Relaxed structures: MgCd3Zn2S6

In MgCd3Zn2S6, one Cd atom in 9 (site 2 of 3) was replaced by Li, Ag or In. All runs used one cell of 36 atoms, in which the atoms and the lattice relaxed.

MgCd3Zn2S6 (P3m1), relaxed in PBE (VASP):
{"group": "P3m1", "cell": {"a": 4.045, "c": 19.993}, "sites": [["Cd", "1a", 0, 0, 0.9866], ["Cd", "1b", "1/3", "2/3", 0.1636], ["Cd", "1c", "2/3", "1/3", 0.3402], ["Mg", "1a", 0, 0, 0.5124], ["S", "1a", 0, 0, 0.3895], ["S", "1a", 0, 0, 0.8584], ["S", "1b", "1/3", "2/3", 0.0359], ["S", "1b", "1/3", "2/3", 0.7053], ["S", "1c", "2/3", "1/3", 0.2126], ["S", "1c", "2/3", "1/3", 0.5521], ["Zn", "1b", "1/3", "2/3", 0.8233], ["Zn", "1c", "2/3", "1/3", 0.67]]}

Li substituting for Cd (site 2 of 3) in MgCd3Zn2S6 (P3m1), 1 in 9, spin-polarized, relaxed in PBE (VASP):
{"group": "P31m", "cell": {"a": 6.948, "c": 20.011}, "sites": [["Cd", "2b", "1/3", "2/3", 0.3449], ["Cd", "3c", 0, 0.3285, 0.1654], ["Cd", "3c", 0, 0.6672, 0.9863], ["Li", "1a", 0, 0, 0.3373], ["Mg", "3c", 0, 0.6682, 0.5096], ["S", "1a", 0, 0, 0.2165], ["S", "1a", 0, 0, 0.5523], ["S", "2b", "1/3", "2/3", 0.2149], ["S", "2b", "1/3", "2/3", 0.5508], ["S", "3c", 0, 0.3338, 0.7051], ["S", "3c", 0, 0.3339, 0.0374], ["S", "3c", 0, 0.6669, 0.8588], ["S", "3c", 0, 0.6845, 0.3874], ["Zn", "1a", 0, 0, 0.6691], ["Zn", "2b", "1/3", "2/3", 0.6682], ["Zn", "3c", 0, 0.3337, 0.8224]]}

Ag substituting for Cd (site 2 of 3) in MgCd3Zn2S6 (P3m1), 1 in 9, relaxed in PBE (VASP):
{"group": "P31m", "cell": {"a": 6.973, "c": 20.048}, "sites": [["Ag", "1a", 0, 0, 0.341], ["Cd", "2b", "1/3", "2/3", 0.34], ["Cd", "3c", 0, 0.3286, 0.1636], ["Cd", "3c", 0, 0.6672, 0.9863], ["Mg", "3c", 0, 0.6667, 0.512], ["S", "1a", 0, 0, 0.2152], ["S", "1a", 0, 0, 0.5523], ["S", "2b", "1/3", "2/3", 0.2128], ["S", "2b", "1/3", "2/3", 0.5522], ["S", "3c", 0, 0.3334, 0.7054], ["S", "3c", 0, 0.3338, 0.0362], ["S", "3c", 0, 0.6667, 0.8585], ["S", "3c", 0, 0.6708, 0.389], ["Zn", "1a", 0, 0, 0.6698], ["Zn", "2b", "1/3", "2/3", 0.6698], ["Zn", "3c", 0, 0.3333, 0.8231]]}

In substituting for Cd (site 2 of 3) in MgCd3Zn2S6 (P3m1), 1 in 9, relaxed in PBE (VASP):
{"group": "P31m", "cell": {"a": 7.017, "c": 20.115}, "sites": [["Cd", "2b", "1/3", "2/3", 0.3379], ["Cd", "3c", 0, 0.3348, 0.1614], ["Cd", "3c", 0, 0.6662, 0.9854], ["In", "1a", 0, 0, 0.3409], ["Mg", "3c", 0, 0.6665, 0.5152], ["S", "1a", 0, 0, 0.2135], ["S", "1a", 0, 0, 0.5527], ["S", "2b", "1/3", "2/3", 0.2122], ["S", "2b", "1/3", "2/3", 0.553], ["S", "3c", 0, 0.3328, 0.0349], ["S", "3c", 0, 0.3332, 0.7054], ["S", "3c", 0, 0.6664, 0.3908], ["S", "3c", 0, 0.6666, 0.8577], ["Zn", "1a", 0, 0, 0.6714], ["Zn", "2b", "1/3", "2/3", 0.6714], ["Zn", "3c", 0, 0.3333, 0.8235]]}
